Relaxed structures: Ga4NP2As

In Ga4NP2As, every Ga atom was replaced by B, Al or In. Each began in the structure of Ga4NP2As, and the atoms and the lattice relaxed within its symmetry.

Ga4NP2As (Cm), relaxed in N12 (VASP):
{"group": "Cm", "cell": {"a": 12.243, "b": 3.712, "c": 6.432, "beta": 100.45}, "sites": [["As", "2a", 0.064, 0, 0.6878], ["Ga", "2a", 0.0029, 0.5, 0.4563], ["Ga", "2a", 0.0101, 0, 0.0412], ["Ga", "2a", 0.2239, 0.5, 0.2447], ["Ga", "2a", 0.2632, 0, 0.7525], ["N", "2a", 0.0612, 0.5, 0.1887], ["P", "2a", 0.3079, 0, 0.4216], ["P", "2a", 0.3169, 0.5, 0.9572]]}

B4NP2As (Cm), unstable to distortion according to a learned potential, relaxed in r2SCAN (our DFT code):
{"group": "Cm", "cell": {"a": 10.223, "b": 3.114, "c": 5.395, "beta": 99.95}, "sites": [["As", "2a", 0.0639, 0, 0.6837], ["B", "2a", 0.0024, 0.5, 0.449], ["B", "2a", 0.0086, 0, 0.044], ["B", "2a", 0.2235, 0.5, 0.245], ["B", "2a", 0.2655, 0, 0.7552], ["N", "2a", 0.0636, 0.5, 0.1951], ["P", "2a", 0.3072, 0, 0.4236], ["P", "2a", 0.3154, 0.5, 0.9545]]}

B4NP2As (Cm), unstable to distortion according to a learned potential, relaxed in PBEsol (our DFT code):
{"group": "Cm", "cell": {"a": 10.187, "b": 3.096, "c": 5.378, "beta": 99.95}, "sites": [["As", "2a", 0.0636, 0, 0.684], ["B", "2a", 0.0023, 0.5, 0.4472], ["B", "2a", 0.0094, 0, 0.0466], ["B", "2a", 0.2226, 0.5, 0.2444], ["B", "2a", 0.2659, 0, 0.7551], ["N", "2a", 0.0633, 0.5, 0.1941], ["P", "2a", 0.3072, 0, 0.423], ["P", "2a", 0.3158, 0.5, 0.9556]]}

B4NP2As (Cm), unstable to distortion according to a learned potential, relaxed in N12 (VASP):
{"group": "Cm", "cell": {"a": 10.108, "b": 3.077, "c": 5.341, "beta": 99.91}, "sites": [["As", "2a", 0.0636, 0, 0.684], ["B", "2a", 0.0023, 0.5, 0.4459], ["B", "2a", 0.0089, 0, 0.0463], ["B", "2a", 0.2222, 0.5, 0.2448], ["B", "2a", 0.2665, 0, 0.7553], ["N", "2a", 0.0637, 0.5, 0.1952], ["P", "2a", 0.3073, 0, 0.423], ["P", "2a", 0.3156, 0.5, 0.9555]]}

B4NP2As (Cm), unstable to distortion according to a learned potential, relaxed in HSE06 (our DFT code):
{"group": "Cm", "cell": {"a": 10.188, "b": 3.097, "c": 5.38, "beta": 99.94}, "sites": [["As", "2a", 0.0639, 0, 0.6838], ["B", "2a", 0.0024, 0.5, 0.4479], ["B", "2a", 0.0092, 0, 0.046], ["B", "2a", 0.2227, 0.5, 0.2446], ["B", "2a", 0.2656, 0, 0.7551], ["N", "2a", 0.0633, 0.5, 0.1943], ["P", "2a", 0.3071, 0, 0.4233], ["P", "2a", 0.3156, 0.5, 0.9551]]}

Al4NP2As (Cm), relaxed in N12 (VASP):
{"group": "Cm", "cell": {"a": 12.131, "b": 3.664, "c": 6.343, "beta": 101.1}, "sites": [["Al", "2a", 0.0033, 0.5, 0.4479], ["Al", "2a", 0.0136, 0, 0.0514], ["Al", "2a", 0.2206, 0.5, 0.241], ["Al", "2a", 0.2626, 0, 0.752], ["As", "2a", 0.0616, 0, 0.6888], ["N", "2a", 0.0617, 0.5, 0.1889], ["P", "2a", 0.3073, 0, 0.4188], ["P", "2a", 0.3194, 0.5, 0.9612]]}

Al4NP2As (Cm), relaxed in HSE06 (our DFT code):
{"group": "Cm", "cell": {"a": 12.267, "b": 3.706, "c": 6.424, "beta": 100.84}, "sites": [["Al", "2a", 0.0035, 0.5, 0.4495], ["Al", "2a", 0.0132, 0, 0.0492], ["Al", "2a", 0.2201, 0.5, 0.2417], ["Al", "2a", 0.2632, 0, 0.7522], ["As", "2a", 0.0625, 0, 0.6884], ["N", "2a", 0.0614, 0.5, 0.1896], ["P", "2a", 0.307, 0, 0.4185], ["P", "2a", 0.3192, 0.5, 0.961]]}

In4NP2As (Cm), relaxed in r2SCAN (our DFT code):
{"group": "Cm", "cell": {"a": 13.406, "b": 4.048, "c": 7.025, "beta": 100.57}, "sites": [["As", "2a", 0.0639, 0, 0.6898], ["In", "2a", 0.0023, 0.5, 0.4603], ["In", "2a", 0.0105, 0, 0.0401], ["In", "2a", 0.2255, 0.5, 0.2435], ["In", "2a", 0.2622, 0, 0.7517], ["N", "2a", 0.06, 0.5, 0.1862], ["P", "2a", 0.3079, 0, 0.4219], ["P", "2a", 0.3177, 0.5, 0.9565]]}

In4NP2As (Cm), relaxed in PBEsol (our DFT code):
{"group": "Cm", "cell": {"a": 13.35, "b": 4.03, "c": 6.998, "beta": 100.59}, "sites": [["As", "2a", 0.0639, 0, 0.69], ["In", "2a", 0.0024, 0.5, 0.4598], ["In", "2a", 0.0104, 0, 0.0405], ["In", "2a", 0.2253, 0.5, 0.2437], ["In", "2a", 0.2626, 0, 0.7517], ["N", "2a", 0.0598, 0.5, 0.1855], ["P", "2a", 0.3082, 0, 0.4217], ["P", "2a", 0.3175, 0.5, 0.9571]]}

In4NP2As (Cm), relaxed in N12 (VASP):
{"group": "Cm", "cell": {"a": 13.299, "b": 4.017, "c": 6.977, "beta": 100.46}, "sites": [["As", "2a", 0.0637, 0, 0.6894], ["In", "2a", 0.0015, 0.5, 0.4608], ["In", "2a", 0.0099, 0, 0.0389], ["In", "2a", 0.227, 0.5, 0.2438], ["In", "2a", 0.2619, 0, 0.752], ["N", "2a", 0.0607, 0.5, 0.187], ["P", "2a", 0.3078, 0, 0.4226], ["P", "2a", 0.3174, 0.5, 0.9555]]}

In4NP2As (Cm), relaxed in HSE06 (our DFT code):
{"group": "Cm", "cell": {"a": 13.393, "b": 4.04, "c": 7.016, "beta": 100.52}, "sites": [["As", "2a", 0.064, 0, 0.6897], ["In", "2a", 0.0023, 0.5, 0.4599], ["In", "2a", 0.0103, 0, 0.04], ["In", "2a", 0.2253, 0.5, 0.2436], ["In", "2a", 0.2623, 0, 0.7517], ["N", "2a", 0.0601, 0.5, 0.1866], ["P", "2a", 0.308, 0, 0.4218], ["P", "2a", 0.3177, 0.5, 0.9566]]}

Al4NP2As (Cm), held on the lattice of Ga4NP2As, relaxed in r2SCAN (our DFT code):
{"group": "Cm", "cell": {"a": 12.305, "b": 3.734, "c": 6.464, "beta": 100.49}, "sites": [["Al", "2a", 0.0037, 0.5, 0.4509], ["Al", "2a", 0.0129, 0, 0.0483], ["Al", "2a", 0.2207, 0.5, 0.2421], ["Al", "2a", 0.2629, 0, 0.752], ["As", "2a", 0.0624, 0, 0.688], ["N", "2a", 0.0618, 0.5, 0.1909], ["P", "2a", 0.3068, 0, 0.4185], ["P", "2a", 0.3188, 0.5, 0.9592]]}

Al4NP2As (Cm), held on the lattice of Ga4NP2As, relaxed in PBEsol (our DFT code):
{"group": "Cm", "cell": {"a": 12.282, "b": 3.725, "c": 6.454, "beta": 100.53}, "sites": [["Al", "2a", 0.0036, 0.5, 0.4499], ["Al", "2a", 0.0135, 0, 0.0504], ["Al", "2a", 0.2201, 0.5, 0.2417], ["Al", "2a", 0.2634, 0, 0.7521], ["As", "2a", 0.0621, 0, 0.6885], ["N", "2a", 0.0612, 0.5, 0.1891], ["P", "2a", 0.3069, 0, 0.4177], ["P", "2a", 0.3191, 0.5, 0.9606]]}

Al4NP2As (Cm), held on the lattice of Ga4NP2As, relaxed in N12 (VASP):
{"group": "Cm", "cell": {"a": 12.243, "b": 3.712, "c": 6.432, "beta": 100.45}, "sites": [["Al", "2a", 0.0036, 0.5, 0.4492], ["Al", "2a", 0.0126, 0, 0.05], ["Al", "2a", 0.2211, 0.5, 0.2422], ["Al", "2a", 0.2625, 0, 0.7518], ["As", "2a", 0.062, 0, 0.6878], ["N", "2a", 0.0624, 0.5, 0.191], ["P", "2a", 0.3072, 0, 0.4187], ["P", "2a", 0.3186, 0.5, 0.9593]]}

Al4NP2As (Cm), held on the lattice of Ga4NP2As, relaxed in HSE06 (our DFT code):
{"group": "Cm", "cell": {"a": 12.326, "b": 3.74, "c": 6.468, "beta": 100.51}, "sites": [["Al", "2a", 0.0036, 0.5, 0.4502], ["Al", "2a", 0.0129, 0, 0.0489], ["Al", "2a", 0.2203, 0.5, 0.2423], ["Al", "2a", 0.2632, 0, 0.7522], ["As", "2a", 0.0626, 0, 0.6879], ["N", "2a", 0.0617, 0.5, 0.1907], ["P", "2a", 0.3068, 0, 0.4182], ["P", "2a", 0.3188, 0.5, 0.9598]]}
